Relaxed structures: Na2TaNbO6

A uniaxial stress strained Na2TaNbO6 along [100]. Positive strain is tensile. The atoms and the rest of the lattice relaxed, so that the only stress is the imposed one.

Na2TaNbO6 (P4/mmm), -1.5% uniaxial strain along [100], relaxed in PBEsol (VASP):
{"group": "Pmmm", "cell": {"a": 3.887, "b": 3.954, "c": 7.909}, "sites": [["Na", "2t", 0.5, 0.5, 0.2523], ["Nb", "1c", 0, 0, 0.5], ["O", "1b", 0.5, 0, 0], ["O", "1d", 0.5, 0, 0.5], ["O", "1e", 0, 0.5, 0], ["O", "1g", 0, 0.5, 0.5], ["O", "2q", 0, 0, 0.2505], ["Ta", "1a", 0, 0, 0]]}

Na2TaNbO6 (P4/mmm), -3% uniaxial strain along [100], relaxed in PBEsol (VASP):
{"group": "Pmmm", "cell": {"a": 3.828, "b": 3.963, "c": 7.926}, "sites": [["Na", "2t", 0.5, 0.5, 0.2522], ["Nb", "1c", 0, 0, 0.5], ["O", "1b", 0.5, 0, 0], ["O", "1d", 0.5, 0, 0.5], ["O", "1e", 0, 0.5, 0], ["O", "1g", 0, 0.5, 0.5], ["O", "2q", 0, 0, 0.2505], ["Ta", "1a", 0, 0, 0]]}

Na2TaNbO6 (P4/mmm), -4.5% uniaxial strain along [100], relaxed in PBEsol (VASP):
{"group": "Pmmm", "cell": {"a": 3.768, "b": 3.972, "c": 7.944}, "sites": [["Na", "2t", 0.5, 0.5, 0.2521], ["Nb", "1c", 0, 0, 0.5], ["O", "1b", 0.5, 0, 0], ["O", "1d", 0.5, 0, 0.5], ["O", "1e", 0, 0.5, 0], ["O", "1g", 0, 0.5, 0.5], ["O", "2q", 0, 0, 0.2504], ["Ta", "1a", 0, 0, 0]]}

Na2TaNbO6 (P4/mmm), -4.5% uniaxial strain along [100], other dimensions held, relaxed in PBEsol (VASP):
{"group": "Pmmm", "cell": {"a": 3.768, "b": 3.946, "c": 7.892}, "sites": [["Na", "2t", 0.5, 0.5, 0.2522], ["Nb", "1c", 0, 0, 0.5], ["O", "1b", 0.5, 0, 0], ["O", "1d", 0.5, 0, 0.5], ["O", "1e", 0, 0.5, 0], ["O", "1g", 0, 0.5, 0.5], ["O", "2q", 0, 0, 0.2505], ["Ta", "1a", 0, 0, 0]]}
